Relaxed structures: Mg2SnGeO6

One point defect at a time was put into Mg2SnGeO6: Mg vacancy (site 1 of 2); Sn-on-Ge antisite; Sn vacancy. The perfect cell has 40 atoms. Its lattice was held, and the atoms relaxed.

A neutral Sn vacancy in Mg2SnGeO6 (R3), 40-atom cell, spin-polarized, relaxed in PBE (VASP):
{"group": "R3", "cell": {"a": 10.36, "c": 14.019}, "sites": [["Ge", "3a", 0, 0, 0.8503], ["Ge", "9b", 0.0062, 0.4989, 0.8516], ["Mg", "3a", 0, 0, 0.328], ["Mg", "3a", 0, 0, 0.6421], ["Mg", "9b", 0.001, 0.5001, 0.3584], ["Mg", "9b", 0.0044, 0.5015, 0.6382], ["O", "9b", 0.0008, 0.6871, 0.5815], ["O", "9b", 0.0025, 0.857, 0.7557], ["O", "9b", 0.0033, 0.1831, 0.5796], ["O", "9b", 0.0035, 0.3534, 0.7566], ["O", "9b", 0.0152, 0.1754, 0.2536], ["O", "9b", 0.0288, 0.8088, 0.0864], ["O", "9b", 0.1695, 0.6899, 0.0842], ["O", "9b", 0.1697, 0.0225, 0.9166], ["Sn", "9b", 0.0011, 0.5028, 0.1481]]}
